GaB7N7P (Imm2)

This crystal was built from AlB7N7P (Imm2; itself made from BN by substitution) by replacing Al by Ga.

Method
PBE+D3(BJ): plane-wave DFT (VASP), gave the structure

Computing times, on virtual CPUs of a shared server
Method | k-points | One run
PBE+D3(BJ) (VASP) | 11×11×11 | 2.9 min on 8 CPUs
One run is the wall time to compute the 16-atom cell from scratch, at fixed geometry with those k-points, plus any analysis of its bands, orbitals and charges, which differs between methods.

A machine-learned potential finds that this structure, once disturbed, distorts and gains at least 754 meV per atom. The density of states is a broadened average over interpolated bands, and can be 20% or more from the value at the Fermi level itself. The formation energy's elemental references include orthorhombic P.

Structure
The crystal is orthorhombic (Imm2). Its primitive cell in fractional coordinates:
a, b, c = 2.632, 4.83, 13.454 Å; α, β, γ = 79.66°, 95.61°, 90°
B 0.6252 0.339 0.2504
B 0.1252 0.8406 0.2503
B 0.5 0.3089 0
B 0.8748 0.0909 0.7497
B 0.25 0.404 0.5001
B 0.3748 0.5894 0.7496
B 0.75 0.9041 0.4999
N 0.1249 0.5036 0.2499
N 0.6257 0.0038 0.2514
N 0 0.3635 0
N 0.3743 0.2552 0.7486
N 0.75 0.5682 0.5
N 0.8751 0.7535 0.7501
N 0.25 0.0682 0.5
Ga 0 0.6969 0
P 0.5 0.9769 0

Properties
Property | PBE+D3(BJ)
Formation energy (eV/atom) | −0.199
Volume per atom (Å³) | 10.46
Density of states within 0.4 eV of E_F (states/eV per atom) | 0.06

It has no band gap in PBE+D3(BJ). Local-orbital LDA in the program CP2K disagrees on the formation energy, giving −0.430 eV/atom. The tight-binding model GFN1-xTB has no result, as it relaxes the crystal to another structure.